Relaxed structures: HfZrSnSe6

Sheets with different numbers of (0001) layers were taken from layered HfZrSnSe6, stacked as in the bulk. Each sheet stands free in vacuum, and its atoms and in-plane lattice relaxed.

HfZrSnSe6 (R3), relaxed in rVV10 (our DFT code):
{"group": "R3", "cell": {"a": 6.693, "c": 18.487}, "sites": [["Hf", "3a", 0, 0, 0.0002], ["Se", "9b", 0.0091, 0.3355, 0.7533], ["Se", "9b", 0.0098, 0.6731, 0.58], ["Sn", "3a", 0, 0, 0.3333], ["Zr", "3a", 0, 0, 0.6665]]}

A sheet of HfZrSnSe6 (R3), 1 layer, relaxed in HSE06+D3 (VASP):
9
Lattice="6.5612 0 0 -3.2806 5.6821 0 0 0 16.2032" pbc="T T F"
Se -1.077 1.876 6.533
Se 2.194 3.812 6.533
Se -1.118 5.677 6.533
Hf 0 0 8.102
Sn 3.281 1.894 8.102
Zr 0 3.788 8.102
Se 1.077 1.876 9.671
Se -2.194 3.812 9.671
Se 1.118 5.677 9.671

A sheet of HfZrSnSe6 (R3), 1 layer, relaxed in rVV10 (our DFT code):
9
Lattice="6.6693 0 0 -3.3346 5.7757 0 0 0 16.2032" pbc="T T F"
Se -1.066 1.909 6.495
Se 2.214 3.898 6.495
Se -1.149 5.744 6.495
Hf 0 0 8.102
Sn 3.335 1.925 8.102
Zr 0 3.85 8.102
Se 1.066 1.909 9.708
Se -2.214 3.898 9.708
Se 1.149 5.744 9.708

A sheet of HfZrSnSe6 (R3), 1 layer, relaxed in r2SCAN+D3(BJ) (our DFT code):
9
Lattice="6.5842 0 0 -3.2921 5.7021 0 0 0 16.2032" pbc="T T F"
Se -1.079 1.882 6.53
Se 2.201 3.827 6.53
Se -1.122 5.695 6.53
Hf 0 0 8.102
Sn 3.292 1.901 8.102
Zr 0 3.801 8.102
Se 1.079 1.882 9.673
Se -2.201 3.827 9.673
Se 1.122 5.695 9.673

A sheet of HfZrSnSe6 (R3), 1 layer, relaxed in r2SCAN+rVV10 (our DFT code):
9
Lattice="6.5786 0 0 -3.2893 5.6973 0 0 0 16.2032" pbc="T T F"
Se -1.078 1.881 6.53
Se 2.2 3.823 6.53
Se -1.122 5.691 6.53
Hf 0 0 8.102
Sn 3.289 1.899 8.102
Zr 0 3.798 8.102
Se 1.078 1.881 9.673
Se -2.2 3.823 9.673
Se 1.122 5.691 9.673

A sheet of HfZrSnSe6 (R3), 2 layers, relaxed in HSE06+D3 (VASP):
18
Lattice="6.5573 0 0 -3.2787 5.6788 0 0 0 22.3667" pbc="T T F"
Se -1.072 1.877 6.401
Se 2.189 3.812 6.401
Se -1.117 5.669 6.401
Hf 0 0 7.973
Sn 3.279 1.893 7.956
Zr 0 3.786 7.983
Se 1.079 1.873 9.538
Se -2.197 3.808 9.538
Se 1.117 5.677 9.538
Se 2.194 0.021 12.829
Se 5.442 1.89 12.829
Se 2.2 3.768 12.829
Zr 0 0 14.388
Hf 3.279 1.893 14.391
Sn 0 3.786 14.409
Se 4.366 0.027 15.966
Se 1.119 1.884 15.966
Se 4.351 3.767 15.966

A sheet of HfZrSnSe6 (R3), 2 layers, relaxed in rVV10 (our DFT code):
18
Lattice="6.6708 0 0 -3.3354 5.7771 0 0 0 22.3667" pbc="T T F"
Se -1.058 1.913 6.458
Se 2.207 3.905 6.458
Se -1.15 5.736 6.458
Sn 3.335 1.926 8.039
Hf 0 0 8.068
Zr 0 3.851 8.088
Se 1.069 1.905 9.674
Se -2.22 3.899 9.674
Se 1.151 5.75 9.674
Se 2.215 0.045 12.693
Se 5.525 1.896 12.693
Se 2.266 3.836 12.693
Zr 0 0 14.287
Hf 3.335 1.926 14.293
Sn 0 3.851 14.326
Se 4.459 0.055 15.909
Se 1.154 1.888 15.909
Se 4.393 3.834 15.909

A sheet of HfZrSnSe6 (R3), 2 layers, relaxed in r2SCAN+D3(BJ) (our DFT code):
18
Lattice="6.5796 0 0 -3.2898 5.6981 0 0 0 22.3667" pbc="T T F"
Se -1.072 1.885 6.476
Se 2.194 3.827 6.476
Se -1.121 5.685 6.476
Hf 0 0 8.05
Sn 3.29 1.899 8.028
Zr 0 3.799 8.069
Se 1.082 1.877 9.619
Se -2.205 3.822 9.619
Se 1.123 5.697 9.619
Se 2.201 0.021 12.747
Se 5.461 1.896 12.747
Se 2.208 3.781 12.747
Zr 0 0 14.306
Hf 3.29 1.899 14.312
Sn 0 3.799 14.336
Se 4.382 0.029 15.89
Se 1.124 1.888 15.89
Se 4.363 3.78 15.89

A sheet of HfZrSnSe6 (R3), 2 layers, relaxed in r2SCAN+rVV10 (our DFT code):
18
Lattice="6.5776 0 0 -3.2888 5.6963 0 0 0 22.3667" pbc="T T F"
Se -1.072 1.883 6.473
Se 2.194 3.826 6.473
Se -1.122 5.683 6.473
Hf 0 0 8.048
Sn 3.289 1.899 8.026
Zr 0 3.798 8.064
Se 1.082 1.877 9.619
Se -2.204 3.821 9.619
Se 1.123 5.695 9.619
Se 2.201 0.02 12.748
Se 5.46 1.896 12.748
Se 2.206 3.78 12.748
Zr 0 0 14.308
Hf 3.289 1.899 14.312
Sn 0 3.798 14.342
Se 4.381 0.031 15.894
Se 1.125 1.887 15.894
Se 4.36 3.778 15.894
